Relaxed structures: Cu2InAlO4

A uniaxial stress strained Cu2InAlO4 along [100]. Positive strain is tensile. Indices refer to the conventional cell of the ordered crystal (C2/m). The atoms and the rest of the lattice relaxed, so that the only stress is the imposed one.

Cu2InAlO4 (C2/m), -1% uniaxial strain along [100], relaxed in PBEsol (Quantum ESPRESSO) (doubtful):
{"group": "C2/m", "cell": {"a": 11.389, "b": 3.056, "c": 5.42, "beta": 97.39}, "sites": [["Al", "2b", 0, 0.5, 0], ["Cu", "4i", 0.2483, 0, 0.2133], ["In", "2c", 0, 0, 0.5], ["O", "4i", 0.0867, 0, 0.1654], ["O", "4i", 0.0896, 0.5, 0.727]]}

Cu2InAlO4 (C2/m), -0.5% uniaxial strain along [100], relaxed in PBEsol (Quantum ESPRESSO) (doubtful):
{"group": "C2/m", "cell": {"a": 11.447, "b": 3.049, "c": 5.411, "beta": 97.83}, "sites": [["Al", "2b", 0, 0.5, 0], ["Cu", "4i", 0.2482, 0, 0.2132], ["In", "2c", 0, 0, 0.5], ["O", "4i", 0.0868, 0, 0.1671], ["O", "4i", 0.0899, 0.5, 0.7287]]}

Cu2InAlO4 (C2/m), +0.5% uniaxial strain along [100], relaxed in PBEsol (Quantum ESPRESSO) (doubtful):
{"group": "C2/m", "cell": {"a": 11.562, "b": 3.044, "c": 5.405, "beta": 98.66}, "sites": [["Al", "2b", 0, 0.5, 0], ["Cu", "4i", 0.248, 0, 0.2125], ["In", "2c", 0, 0, 0.5], ["O", "4i", 0.087, 0, 0.1699], ["O", "4i", 0.0904, 0.5, 0.7316]]}

Cu2InAlO4 (C2/m), +1% uniaxial strain along [100], relaxed in PBEsol (Quantum ESPRESSO) (doubtful):
{"group": "C2/m", "cell": {"a": 11.619, "b": 3.038, "c": 5.397, "beta": 98.98}, "sites": [["Al", "2b", 0, 0.5, 0], ["Cu", "4i", 0.2479, 0, 0.2127], ["In", "2c", 0, 0, 0.5], ["O", "4i", 0.0871, 0, 0.1711], ["O", "4i", 0.0908, 0.5, 0.7327]]}

Cu2InAlO4 (C2/m), +1% uniaxial strain along [100], other dimensions held, relaxed in PBEsol (Quantum ESPRESSO) (doubtful):
{"group": "C2/m", "cell": {"a": 11.619, "b": 3.048, "c": 5.412, "beta": 98.34}, "sites": [["Al", "2b", 0, 0.5, 0], ["Cu", "4i", 0.248, 0, 0.2117], ["In", "2c", 0, 0, 0.5], ["O", "4i", 0.0871, 0, 0.1692], ["O", "4i", 0.0906, 0.5, 0.7308]]}
